Relaxed structures: MgB2TiO6

In MgB2TiO6, one Ti atom in 4 was replaced by Sc, Sb or Bi. All runs used one cell of 40 atoms, in which the atoms and the lattice relaxed.

Sc substituting for Ti in MgB2TiO6 (R-3), 1 in 4, spin-polarized, relaxed in PBEsol (VASP):
{"group": "R-3", "cell": {"a": 9.352, "c": 14.668}, "sites": [["B", "6c", 0, 0, 0.2453], ["B", "18f", 0.0026, 0.5036, 0.7519], ["Mg", "3a", 0, 0, 0], ["Mg", "9e", 0, 0.5, 0], ["O", "18f", 0.0094, 0.3586, 0.7551], ["O", "18f", 0.0097, 0.8572, 0.7545], ["O", "18f", 0.0113, 0.8259, 0.0869], ["O", "18f", 0.0226, 0.1879, 0.5866], ["Sc", "3b", 0, 0, 0.5], ["Ti", "9d", 0, 0.5, 0.5]]}

Sb substituting for Ti in MgB2TiO6 (R-3), 1 in 4, spin-polarized, relaxed in PBEsol (VASP):
{"group": "R-3", "cell": {"a": 9.339, "c": 14.651}, "sites": [["B", "6c", 0, 0, 0.2458], ["B", "18f", 0.0036, 0.4998, 0.7533], ["Mg", "3a", 0, 0, 0], ["Mg", "9e", 0, 0.5, 0], ["O", "18f", 0.0052, 0.3541, 0.7525], ["O", "18f", 0.0068, 0.8552, 0.7532], ["O", "18f", 0.0148, 0.8254, 0.0855], ["O", "18f", 0.0217, 0.1832, 0.5798], ["Sb", "3b", 0, 0, 0.5], ["Ti", "9d", 0, 0.5, 0.5]]}

Bi substituting for Ti in MgB2TiO6 (R-3), 1 in 4, spin-polarized, relaxed in PBEsol (VASP):
{"group": "R-3", "cell": {"a": 9.412, "c": 14.836}, "sites": [["B", "6c", 0, 0, 0.2429], ["B", "18f", 0.009, 0.5068, 0.7507], ["Bi", "3b", 0, 0, 0.5], ["Mg", "3a", 0, 0, 0], ["Mg", "9e", 0, 0.5, 0], ["O", "18f", 0.0084, 0.3597, 0.7568], ["O", "18f", 0.0089, 0.8271, 0.0865], ["O", "18f", 0.0109, 0.8584, 0.756], ["O", "18f", 0.0236, 0.1964, 0.5915], ["Ti", "9d", 0, 0.5, 0.5]]}
